Relaxed structures: Ti4Co2Al5

In Ti4Co2Al5, a fraction x of the Co atoms was replaced by Ni. Every composition used one cell of 11 atoms with 2 of these sites, and the atoms and the lattice relaxed.

Ti4Co2Al5 (P2/m), relaxed in PBEsol (our DFT code):
{"group": "P2/m", "cell": {"a": 6.789, "b": 2.935, "c": 8.329, "beta": 94.6}, "sites": [["Al", "1b", 0, 0.5, 0], ["Al", "2n", 0.0411, 0.5, 0.3292], ["Al", "2n", 0.3394, 0.5, 0.8574], ["Co", "2n", 0.4205, 0.5, 0.3611], ["Ti", "2m", 0.2857, 0, 0.5624], ["Ti", "2m", 0.3157, 0, 0.1466]]}

Ti4Co2Al5 (P2/m), relaxed in rVV10 (VASP):
{"group": "P2/m", "cell": {"a": 6.842, "b": 2.964, "c": 8.431, "beta": 94.58}, "sites": [["Al", "1b", 0, 0.5, 0], ["Al", "2n", 0.0412, 0.5, 0.3279], ["Al", "2n", 0.3372, 0.5, 0.8565], ["Co", "2n", 0.4208, 0.5, 0.3605], ["Ti", "2m", 0.2821, 0, 0.5625], ["Ti", "2m", 0.3166, 0, 0.143]]}

Ti4Co2Al5 (P2/m), relaxed in MS-PBEl (VASP):
{"group": "P2/m", "cell": {"a": 6.83, "b": 2.944, "c": 8.429, "beta": 94.44}, "sites": [["Al", "1b", 0, 0.5, 0], ["Al", "2n", 0.042, 0.5, 0.3279], ["Al", "2n", 0.337, 0.5, 0.8552], ["Co", "2n", 0.4212, 0.5, 0.3611], ["Ti", "2m", 0.2856, 0, 0.5619], ["Ti", "2m", 0.3165, 0, 0.1434]]}

Ti4Co2Al5 (P2/m), relaxed in HSEsol (our DFT code):
{"group": "P2/m", "cell": {"a": 6.781, "b": 2.877, "c": 8.358, "beta": 94.11}, "sites": [["Al", "1b", 0, 0.5, 0], ["Al", "2n", 0.0416, 0.5, 0.3297], ["Al", "2n", 0.3403, 0.5, 0.8572], ["Co", "2n", 0.4197, 0.5, 0.3618], ["Ti", "2m", 0.2866, 0, 0.5636], ["Ti", "2m", 0.3154, 0, 0.143]]}

Ti4Co2Al5 (P2/m), relaxed in HSE06 (our DFT code):
{"group": "P2/m", "cell": {"a": 6.82, "b": 2.895, "c": 8.424, "beta": 94.06}, "sites": [["Al", "1b", 0, 0.5, 0], ["Al", "2n", 0.0417, 0.5, 0.3292], ["Al", "2n", 0.3396, 0.5, 0.8567], ["Co", "2n", 0.4198, 0.5, 0.3616], ["Ti", "2m", 0.2857, 0, 0.5635], ["Ti", "2m", 0.3157, 0, 0.1417]]}

Ti4CoNiAl5 (Pm), relaxed in PBEsol (our DFT code):
{"group": "Pm", "cell": {"a": 6.776, "b": 2.951, "c": 8.33, "beta": 94.4}, "sites": [["Al", "1b", 0.0442, 0.5, 0.3299], ["Al", "1b", 0.339, 0.5, 0.8578], ["Al", "1b", 0.6585, 0.5, 0.1428], ["Al", "1b", 0.9587, 0.5, 0.671], ["Al", "1b", 0.9978, 0.5, 0.0003], ["Co", "1b", 0.577, 0.5, 0.6355], ["Ni", "1b", 0.4223, 0.5, 0.3617], ["Ti", "1a", 0.2861, 0, 0.569], ["Ti", "1a", 0.3122, 0, 0.1401], ["Ti", "1a", 0.684, 0, 0.8519], ["Ti", "1a", 0.7201, 0, 0.44]]}

Ti4CoNiAl5 (Pm), relaxed in rVV10 (VASP):
{"group": "Pm", "cell": {"a": 6.83, "b": 2.978, "c": 8.436, "beta": 94.4}, "sites": [["Al", "1b", 0.0443, 0.5, 0.3283], ["Al", "1b", 0.3365, 0.5, 0.8565], ["Al", "1b", 0.661, 0.5, 0.1439], ["Al", "1b", 0.9584, 0.5, 0.6727], ["Al", "1b", 0.9979, 0.5, 0.0003], ["Co", "1b", 0.5767, 0.5, 0.6362], ["Ni", "1b", 0.4226, 0.5, 0.361], ["Ti", "1a", 0.2817, 0, 0.569], ["Ti", "1a", 0.3134, 0, 0.1365], ["Ti", "1a", 0.683, 0, 0.8553], ["Ti", "1a", 0.7246, 0, 0.4403]]}

Ti4CoNiAl5 (Pm), relaxed in MS-PBEl (VASP):
{"group": "Pm", "cell": {"a": 6.817, "b": 2.97, "c": 8.408, "beta": 94.37}, "sites": [["Al", "1b", 0.0439, 0.5, 0.3284], ["Al", "1b", 0.337, 0.5, 0.8558], ["Al", "1b", 0.6606, 0.5, 0.1447], ["Al", "1b", 0.9585, 0.5, 0.6723], ["Al", "1b", 0.9982, 0.5, 0.0003], ["Co", "1b", 0.5768, 0.5, 0.6358], ["Ni", "1b", 0.4226, 0.5, 0.3615], ["Ti", "1a", 0.2859, 0, 0.5669], ["Ti", "1a", 0.3132, 0, 0.1389], ["Ti", "1a", 0.6836, 0, 0.8544], ["Ti", "1a", 0.7198, 0, 0.441]]}

Ti4CoNiAl5 (Pm), relaxed in HSEsol (our DFT code):
{"group": "Pm", "cell": {"a": 6.76, "b": 2.927, "c": 8.299, "beta": 94.21}, "sites": [["Al", "1b", 0.0444, 0.5, 0.3304], ["Al", "1b", 0.3401, 0.5, 0.8579], ["Al", "1b", 0.6568, 0.5, 0.143], ["Al", "1b", 0.9587, 0.5, 0.6701], ["Al", "1b", 0.998, 0.5, 0.0003], ["Co", "1b", 0.5781, 0.5, 0.6357], ["Ni", "1b", 0.4211, 0.5, 0.3624], ["Ti", "1a", 0.2879, 0, 0.5687], ["Ti", "1a", 0.3129, 0, 0.1393], ["Ti", "1a", 0.6834, 0, 0.8517], ["Ti", "1a", 0.7186, 0, 0.4405]]}

Ti4CoNiAl5 (Pm), relaxed in HSE06 (our DFT code):
{"group": "Pm", "cell": {"a": 6.808, "b": 2.93, "c": 8.385, "beta": 94.11}, "sites": [["Al", "1b", 0.0444, 0.5, 0.3294], ["Al", "1b", 0.3391, 0.5, 0.857], ["Al", "1b", 0.6583, 0.5, 0.1441], ["Al", "1b", 0.958, 0.5, 0.6707], ["Al", "1b", 0.9987, 0.5, 0.0003], ["Co", "1b", 0.5782, 0.5, 0.6364], ["Ni", "1b", 0.4212, 0.5, 0.3626], ["Ti", "1a", 0.2844, 0, 0.5676], ["Ti", "1a", 0.3138, 0, 0.1377], ["Ti", "1a", 0.6838, 0, 0.8552], ["Ti", "1a", 0.7202, 0, 0.4391]]}

Ti4Ni2Al5 (P2/m), relaxed in PBEsol (our DFT code):
{"group": "P2/m", "cell": {"a": 6.762, "b": 2.963, "c": 8.336, "beta": 94.39}, "sites": [["Al", "1b", 0, 0.5, 0], ["Al", "2n", 0.0433, 0.5, 0.3287], ["Al", "2n", 0.3398, 0.5, 0.8567], ["Ni", "2n", 0.4243, 0.5, 0.3645], ["Ti", "2m", 0.2777, 0, 0.5645], ["Ti", "2m", 0.3127, 0, 0.142]]}

Ti4Ni2Al5 (P2/m), relaxed in HSEsol (our DFT code):
{"group": "P2/m", "cell": {"a": 6.738, "b": 2.961, "c": 8.275, "beta": 94.27}, "sites": [["Al", "1b", 0, 0.5, 0], ["Al", "2n", 0.0428, 0.5, 0.3302], ["Al", "2n", 0.3422, 0.5, 0.8573], ["Ni", "2n", 0.4226, 0.5, 0.3645], ["Ti", "2m", 0.2806, 0, 0.5642], ["Ti", "2m", 0.3129, 0, 0.1424]]}
